Crystal record: Ta3Nb3C4N2 (C2)

This crystal was built from TaNbN2 (C2; itself made from TaN by substitution) by replacing 66.7% of the N by C in an ordered pattern.

How was it computed?
The geometry is from PBE (VASP, 520 eV cutoff) under symmetry constraints. Values from the machine-learned potential PET-OMat-S follow a separate relaxation.

Computing times, on virtual CPUs of a shared server
Method | k-points | One run
PBE (VASP) | 7×7×7 | not given
r2SCAN (Quantum ESPRESSO) | 7×7×7 | 13 min on 16 CPUs
PET-OMat-S | n/a | under 1 s on 1 CPU
One run is the wall time to compute the 12-atom cell from scratch, at fixed geometry with those k-points, plus any analysis of its bands, orbitals and charges, which differs between methods.

The density of states is a broadened average over interpolated bands, and can be 20% or more from the value at the Fermi level itself. The formation energy's elemental references include diamond-cubic C.

Where are the atoms?
The crystal is monoclinic (C2). Its primitive cell in POSCAR format:
Ta3Nb3C4N2
1.0
4.6221 -2.9635 2.6308
4.6221 -2.9635 -2.6308
0.0016 5.9304 0
C N Nb Ta
4 2 3 3
Direct
0.3878 0.6122 0
0.601 0.9954 0.799
0.4017 0.5983 0.5
0.0046 0.399 0.201
0.0018 0.3904 0.6981
0.6096 0.9982 0.3019
0.6678 0.6643 0.4163
0.3357 0.3322 0.5837
0.9982 0.0018 0.5
0.9889 0.0111 0
0.667 0.664 0.9149
0.336 0.333 0.0851

What is known of its stability?
At 0 K, PET-OMat-S finds no imaginary vibration at the zone centre. Its PBE energy of mixing from TaNbN2 and TaNbC2 in the C2 structure is −32 meV/atom.

What does the calculation predict?
Property | Method and value
Formation energy (eV/atom) | PBE gives −0.518, PET-OMat-S gives −0.508
Volume per atom (Å³) | PBE gives 12.02, PET-OMat-S gives 12.07
Bulk modulus (GPa) | PET-OMat-S gives 275
Density of states within 0.4 eV of E_F (states/eV per atom) | PBE gives 0.43

It has no band gap in PBE, and the states at the Fermi level are mainly Ta d and Nb d.